TmFe4Zn8 (Fmm2)

The starting structure is that of LuMn4Al8 (I4/mmm), with Lu replaced by Tm, Mn replaced by Fe, and Al replaced by Zn.

VASP relaxed the atoms and the lattice in PBE, with PBE PAW potentials (Fe_pv, Zn, Tm_3), a 520 eV cutoff, Gaussian smearing of 0.1 eV and 6×6×2 k-points along the computed cell's own vectors. The spins are collinear and spin–orbit coupling is left out, so no moment has an orbital part. An atom's moment is the part within a sphere round it, so the atoms' moments needn't add up to the cell's. In a test, such moments on V to Ni lay typically 0.2 to 0.4 μB from measured ordered moments. In a test, a search of spin orders like the one below ended with antiparallel spins for three in four known antiferromagnets, and with parallel ones for seven in eight ferromagnets.

Computing times, on virtual CPUs of a shared Intel Xeon server
Method | k-points | Work | Runs | Total CPU time
PBE (VASP) | 6×6×2 | 1 cell of 26 atoms, relaxed | 9 | 14 h
A total includes any relaxation, mostly from another method's geometry, and further runs for band edges, spin states, other properties or references, whose cells and meshes can differ.

The relaxed crystal lies within 0.1 Å of the higher symmetry I4/mmm. In a test of crystals so near a higher symmetry, about one in twenty had stopped over 1 meV per atom short of its minimum. The 4f electrons of Tm are frozen in the core, as in Tm³⁺, so no computed moment includes theirs. By Hund's rules the free ion has 7 μB, from spin and orbit together, and a crystal's field can lower that. The PBE formation energy is against the pure elements, each relaxed by the same method, and has no fitted corrections. In a test on known compounds, such values lay typically 0.05 eV per atom from measured enthalpies, and over 0.18 in one case of ten. It doesn't show whether the crystal is stable against other compounds.

Property | Method and value
Net spin moment of the 26-atom cell, without the 4f electrons of Tm | PBE gives 0.00 μB
Formation energy | PBE gives −0.085 eV/atom
Volume | PBE gives 14.66 Å³ per atom

In PBE the state given has antiparallel spins that cancel, and no gap or one of under 0.1 eV. Its spins started with sizes of 3 μB on Fe. The cell was doubled to hold this order. The crystal was first relaxed from a start with parallel spins, and two other patterns of signs were then tried at that geometry. The lower lay 9 meV per atom of Fe below the first state, so it was relaxed in its turn and is the one given. The first had parallel spins, with a net moment of 14.14 μB for this cell. So small a difference leaves the true order open. The relaxation kept the symmetry of the atoms and their starting spins. Any distortions of under 0.02 Å were then averaged out. The crystal started in the space group I4/mmm and ended in Fmm2. That change may belong to this one state at 0 K, and need not be seen in a sample.

The crystal is orthorhombic (Fmm2). Its 26-atom cell in JSON:
{"lattice_angstrom": [[0.0, 0.0, 5.0492], [4.3333, -4.3333, 2.5246], [8.7089, 8.7089, 0.0]], "species": ["Fe", "Fe", "Fe", "Fe", "Fe", "Fe", "Fe", "Fe", "Zn", "Zn", "Zn", "Zn", "Zn", "Zn", "Zn", "Zn", "Zn", "Zn", "Zn", "Zn", "Zn", "Zn", "Zn", "Zn", "Tm", "Tm"], "fractional": [[0.7488, 0.0, 0.251], [0.2512, 0.0, 0.251], [0.0, 0.5, 0.9991], [0.5, 0.5, 0.9991], [0.2488, 0.0, 0.751], [0.7512, 0.0, 0.751], [0.5, 0.5, 0.4991], [0.0, 0.5, 0.4991], [0.1684, 0.6631, 0.1679], [0.3312, 0.3376, 0.3321], [0.6688, 0.6624, 0.3321], [0.8316, 0.3369, 0.1679], [0.8879, 0.2242, 0.3877], [0.6125, 0.7749, 0.1125], [0.3875, 0.2251, 0.1125], [0.1121, 0.7758, 0.3877], [0.6684, 0.6631, 0.6679], [0.8312, 0.3376, 0.8321], [0.1688, 0.6624, 0.8321], [0.3316, 0.3369, 0.6679], [0.3879, 0.2242, 0.8877], [0.1125, 0.7749, 0.6125], [0.8875, 0.2251, 0.6125], [0.6121, 0.7758, 0.8877], [0.0, 0.0, 0.9994], [0.5, 0.0, 0.4994]]}

Spin moments in μB, without the 4f electrons of Tm, in the same order of atoms:
PBE: 2.09 2.09 2.05 2.05 −2.09 −2.09 −2.05 −2.05 −0.05 0.01 0.01 −0.05 0.00 −0.05 −0.05 0.00 0.05 −0.01 −0.01 0.05 0.00 0.05 0.05 0.00 −0.11 0.11